Orthorhombic Hf2V2CN2 from first principles

This crystal was derived from Hf2Nb2CN2 (Imm2; itself made from Nb4N3 by substitution) by replacing Nb by V.

Method
We optimised the atoms and lattice with plane-wave r2SCAN in our DFT code, keeping the symmetry. For comparison we relaxed it with the hybrid HSE06 (our DFT code).

Computing times, on virtual CPUs of a shared AMD EPYC server
Method | k-points | One run
r2SCAN (our DFT code) | 12×12×12 | 3.8 min on 1 CPU
r2SCAN+SOC (our DFT code) | 12×12×12 | 2.6 min on 4 CPUs
HSE06 (our DFT code) | 10×10×10 | 67 s on 12 CPUs
PBEsol+DMFT (w2dynamics) | 10×10×10 | not given
One run is the wall time to compute the 7-atom cell from scratch, at fixed geometry with those k-points, plus any analysis of its bands, orbitals and charges, which differs between methods. DMFT's k-points and times are for primitive cells, which can have fewer atoms, and one run covers its bands and all the iterations of its loop.

The formation energy's elemental references include diamond-cubic C. The resistivity is only the part that phonons cause in a perfect, ordered crystal, by the Boltzmann equation with harmonic phonons and no thermal expansion. In tests, half of 74 compounds measured 1.1 to 2 times r2SCAN's value, or 1.2 to 2.1 times PBEsol's, in part from their defects. A quarter measured more, carbides often several times as much, and a few about a third less than was computed. Spin-orbit coupling is left out, and can matter with Hf: in tests with Ta, W, Re, Ir and Pt, leaving it out put the resistivity 4 to 36% low. With a mean free path under about 3 nm a real metal's resistivity begins to saturate. That is left out, and may be why PBEsol puts titanium's and vanadium's about 25% high. Vanadium's is 60% high in r2SCAN, which makes its coupling too strong. The mean over directions is the inverse of the mean conductivity, and is near a polycrystal's value. HSE06 tends to make a metal's bands too wide and its moments too large, so a GGA is often nearer to measurement.

Structure
Orthorhombic, Imm2 (No. 44), with a = 4.222 Å, b = 4.463 Å, c = 8.726 Å
C 2b (1/2, 0, 0.245)
N 2b (0, 1/2, 0.257), 2a (0, 0, 0.001)
V 2b (1/2, 0, 0.006), 2a (0, 0, 0.228)
Hf 2a (0, 0, 0.761), 2b (0, 1/2, 0.001)

Properties
Method | Formation energy (eV/atom) | Volume per atom (Å³) | Resistivity from phonons at 300 K (mean over directions), in μΩ cm
r2SCAN | −1.085 | 11.74 | 86.7
HSE06 | −1.003 | 11.63 | n/a

It has no band gap in r2SCAN, and the states at the Fermi level are mainly V d. It has none in HSE06 either. Local-orbital LDA in the program SIESTA disagrees on the formation energy, giving −1.364 eV/atom. Dynamical mean-field theory (PBEsol+DMFT in w2dynamics; U = 5.8 eV and J = 0.64 eV on V d; a static U of 6 eV on N p) describes the paramagnet at 600 K. Such results depend on U and J, and some true Mott insulators stay metals. The paramagnet is a Fermi liquid. It has a mass enhancement of 1.5 and no large unscreened d moment.

Stability
At 0 K, r2SCAN finds no imaginary vibration in a supercell of 448 atoms.